Relaxed structures: CrSb

In CrSb, every Cr atom was replaced by Mn, Mo or W. Each began in the structure of CrSb, and the atoms and the lattice relaxed within its symmetry.

CrSb (P63/mmc), spin-polarized, relaxed in PBEsol (ABINIT) (doubtful):
{"group": "P6_3/mmc", "cell": {"a": 3.957, "c": 5.783}, "sites": [["Cr", "2a", 0, 0, 0], ["Sb", "2c", "1/3", "2/3", 0.25]]}

WSb (P63/mmc), unstable to distortion according to a learned potential, relaxed in PBEsol (ABINIT) (doubtful):
{"group": "P6_3/mmc", "cell": {"a": 4.355, "c": 5.147}, "sites": [["Sb", "2c", "1/3", "2/3", 0.25], ["W", "2a", 0, 0, 0]]}

WSb (P63/mmc), held on the lattice of CrSb, relaxed in PBEsol (ABINIT) (doubtful):
{"group": "P6_3/mmc", "cell": {"a": 3.957, "c": 5.783}, "sites": [["Sb", "2c", "1/3", "2/3", 0.25], ["W", "2a", 0, 0, 0]]}
